Rh3Cd (P63/mmc)

Rh3Cd was built from Rh3In (P63/mmc) by replacing In by Cd.

r2SCAN: meta-GGA DFT (our DFT code), gave the structure
HSE06: hybrid DFT (our DFT code), relaxed for itself
PBEsol: plane-wave DFT (our DFT code), relaxed for itself

Computing times, on virtual CPUs of a shared AMD EPYC server
Method | k-points | One run
r2SCAN (our DFT code) | 8×8×8 | 47 s on 1 CPU
PBEsol (our DFT code) | 8×8×8 | 32 s on 1 CPU
mBEEF (VASP) | 8×8×8 | not given
r2SCAN+SOC (our DFT code) | 8×8×8 | 56 s on 2 CPUs
HSE06 (our DFT code) | 7×7×7 | 32 s on 8 CPUs
One run is the wall time to compute the 8-atom cell from scratch, at fixed geometry with those k-points, plus any analysis of its bands, orbitals and charges, which differs between methods.

The resistivity is only the part that phonons cause in a perfect, ordered crystal, by the Boltzmann equation with harmonic phonons and no thermal expansion. In tests, half of 74 compounds measured 1.1 to 2 times r2SCAN's value, or 1.2 to 2.1 times PBEsol's, in part from their defects. A quarter measured more, carbides often several times as much, and a few about a third less than was computed. The mean over directions is the inverse of the mean conductivity, and is near a polycrystal's value. HSE06 tends to make a metal's bands too wide and its moments too large, so a GGA is often nearer to measurement.

Property | r2SCAN | HSE06 | PBEsol
Formation energy (eV/atom) | 0.049 | −0.002 | 0.096
Volume per atom (Å³) | 15.00 | 14.89 | 14.72
Resistivity from phonons at 300 K (mean over directions), in μΩ cm | 25.3 | n/a | 30.0
Bulk modulus (GPa) | n/a | 200 | 215

It has no band gap in r2SCAN, and the states at the Fermi level are mainly Rh d. It has none in HSE06 either.

At 0 K, r2SCAN finds no imaginary vibration in a supercell of 96 atoms. In r2SCAN it is unstable against its elements.

data_Rh3Cd
_symmetry_space_group_name_H-M 'P63/mmc'
_symmetry_Int_Tables_number 194
_cell_length_a 5.531
_cell_length_b 5.531
_cell_length_c 4.529
_cell_angle_alpha 90
_cell_angle_beta 90
_cell_angle_gamma 120
loop_
_atom_site_label
_atom_site_fract_x
_atom_site_fract_y
_atom_site_fract_z
Rh1 0.3253 0.1626 0.25
Cd1 0.3333 0.6667 0.25